Cs2PbCd2Se4 (C2/m)

This crystal was built from Rb2PbCd2Se4 (C2/m) by replacing Rb by Cs.

How was it computed?
We optimised the atoms and lattice with plane-wave HSE06 in VASP, keeping the symmetry. We then ran rSCAN (GPAW) on the result. For comparison we relaxed it with r2SCAN (VASP) and the machine-learned potential PET-OMAD-S+D3(BJ).

Computing times, on virtual CPUs of a shared Intel Xeon server
Method | k-points | One run
HSE06 (VASP) | 4×2×4 | not given
r2SCAN (VASP) | 6×3×6 | not given
rSCAN (GPAW) | 6×3×6 | 18 min on 8 CPUs
TASK (GPAW) | 6×3×6 | 4.2 min on 6 CPUs
DD-r2SCANH (VASP) | 3×2×3 | not given
PET-OMAD-S+D3(BJ) | n/a | under 1 s on 1 CPU
One run is the wall time to compute the 9-atom cell from scratch, at fixed geometry with those k-points, plus any analysis of its bands, orbitals and charges, which differs between methods. One run of DD-r2SCANH (VASP) leaves out the run for its permittivity. Semilocal runs correct the energies, forces and stresses of HSE06 (VASP) for a coarse k-mesh, and a single run's time leaves them out.

Spin-orbit coupling is left out of the properties listed below, though the crystal holds Pb. The HSE06 k-mesh is coarse, which can put its gap about 0.05 eV off.

What does the calculation predict?
Property | Method and value
Band gap (eV) | HSE06 gives 2.24, r2SCAN gives 1.84, rSCAN gives 1.78
Formation energy (eV/atom) | HSE06 gives −0.941, r2SCAN gives −1.009, PET-OMAD-S+D3(BJ) gives −0.822
Volume per atom (Å³) | HSE06 gives 33.70, r2SCAN gives 33.51, PET-OMAD-S+D3(BJ) gives 29.94
Bulk modulus (GPa) | PET-OMAD-S+D3(BJ) gives 30
Harmonic-mean electron mass (m_e) | HSE06 gives 0.414, r2SCAN gives 0.435
Harmonic-mean hole mass (m_e) | HSE06 gives 1.11, r2SCAN gives 1.20

In HSE06 the gap is indirect.

What is known of its stability?
At 0 K, PET-OMAD-S+D3(BJ) finds no imaginary vibration in a supercell of 18 atoms.

Where are the atoms?
Monoclinic, C2/m (No. 12), with a = 16.860 Å, b = 4.462 Å, c = 8.509 Å, β = 108.7°
Se 4i (0.2043, 0, 0.169), 4i (0.4798, 0, 0.237)
Cs 4i (0.1263, 0, 0.542)
Cd 4i (0.3308, 0, 0.023)
Pb 2a (0, 0, 0)